Crystal record: La2YAlO6 (Pm)

La2YAlO6 was built from La2YScO6 (Pm; itself made from La2O3 by substitution) by replacing Sc by Al.

Method
We optimised the atoms and lattice with plane-wave PBE in our DFT code, keeping the symmetry. We then ran the hybrid B3LYP (VASP) and r2SCAN (VASP) on the result. For comparison we relaxed it with the machine-learned potential SevenNet-l3i5.

Computing times, on virtual CPUs of a shared Intel Xeon (Granite Rapids) server
Method | k-points | One run
PBE (our DFT code) | 4×7×5 | 2.3 min on 1 CPU
r2SCAN (VASP) | 4×7×5 | not given
B3LYP (VASP) | 2×4×3 | not given
SevenNet-l3i5 | n/a | under 1 s on 1 CPU
One run is the wall time to compute the 10-atom cell from scratch, at fixed geometry with those k-points, plus any analysis of its bands, orbitals and charges, which differs between methods.

The cell's proportions changed by 32% as it relaxed.

Structure
The crystal is monoclinic (Pm). Its primitive cell in POSCAR format:
La2YAlO6
1.0
8.0463 0 -1.0522
0 3.8645 0
-1.3813 0 5.7314
O Al Y La
6 1 1 2
Direct
0.6371 0.5 0.8492
0.4139 0 0.6151
0.8544 0 0.0705
0.7487 0 0.5218
0.267 0.5 0.0398
0.1023 0.5 0.4114
0.6718 0 0.7694
0.3454 0.5 0.7325
0.1637 0 0.1884
0.7957 0.5 0.3018

La has 6 O at 2.34 to 2.61 Å; Y has 5 O at 2.12 to 2.22 Å; Al has 5 O at 1.78 to 2.03 Å.

Stability
At 0 K, PBE finds no imaginary vibration at the zone centre.

Properties
Band gap (eV): PBE gives 3.22, B3LYP gives 4.97, r2SCAN gives 3.57
Formation energy (eV/atom): PBE gives −3.257, SevenNet-l3i5 gives −3.278
Volume per atom (Å³): PBE gives 17.26, SevenNet-l3i5 gives 17.22
Bulk modulus (GPa): PBE gives 90, SevenNet-l3i5 gives 78
Shear modulus (GPa): PBE gives 33, SevenNet-l3i5 gives 27
Highest TO phonon at Γ (cm⁻¹): PBE gives 691, SevenNet-l3i5 gives 680

In PBE the gap is indirect; the valence edge is mainly O p. r2SCAN in our DFT code has no result, as its relaxation didn't settle in 14 steps.